Relaxed structures: Na2MnCl4

Films of Na2MnCl4 with (010) faces were cut to different thicknesses. Each has the bulk's composition, and bare surfaces. The in-plane lattice was held at the bulk's, and all atoms relaxed.

The (010) surface of Na2MnCl4 (Pbam), 5.9 Å film, spin-polarized, relaxed in PBEsol:
7
Lattice="3.8063 0 0 0 6.8854 0 0 0 17.6209" pbc="T T F"
Cl 0 2.39 6.632
Na 1.903 0.684 7.095
Cl 1.903 5.037 8.03
Mn 0 3.443 8.81
Cl 1.903 1.848 9.591
Na 1.903 6.201 10.526
Cl 0 4.495 10.989

The (010) surface of Na2MnCl4 (Pbam), 11.8 Å film, spin-polarized, relaxed in PBEsol:
14
Lattice="3.8063 0 0 0 6.8854 0 0 0 23.4976" pbc="T T F"
Cl 0 2.273 6.532
Na 1.903 0.593 7.112
Cl 1.903 4.969 7.993
Mn 0 3.436 8.632
Cl 1.903 1.879 9.531
Cl 0 4.496 10.896
Na 1.903 6.454 11.214
Na 1.903 3.011 12.283
Cl 0 1.053 12.601
Cl 1.903 5.321 13.967
Mn 0 6.878 14.866
Cl 1.903 1.526 15.505
Na 1.903 4.035 16.386
Cl 0 5.716 16.965

The (010) surface of Na2MnCl4 (Pbam), 17.6 Å film, spin-polarized, relaxed in PBEsol:
21
Lattice="3.8063 0 0 0 6.8854 0 0 0 29.3742" pbc="T T F"
Cl 0 2.353 6.544
Na 1.903 0.637 7.088
Cl 1.903 5.043 8.147
Mn 0 3.421 8.704
Cl 1.903 1.863 9.503
Cl 0 4.353 11.015
Na 1.903 6.318 11.029
Cl 0 0.906 12.419
Na 1.903 2.914 12.49
Cl 1.903 5.271 14.105
Mn 0 0 14.687
Cl 1.903 1.615 15.269
Na 1.903 3.972 16.884
Cl 0 5.98 16.955
Na 1.903 0.567 18.345
Cl 0 2.533 18.359
Cl 1.903 5.022 19.871
Mn 0 3.465 20.67
Cl 1.903 1.843 21.227
Na 1.903 6.248 22.287
Cl 0 4.532 22.83
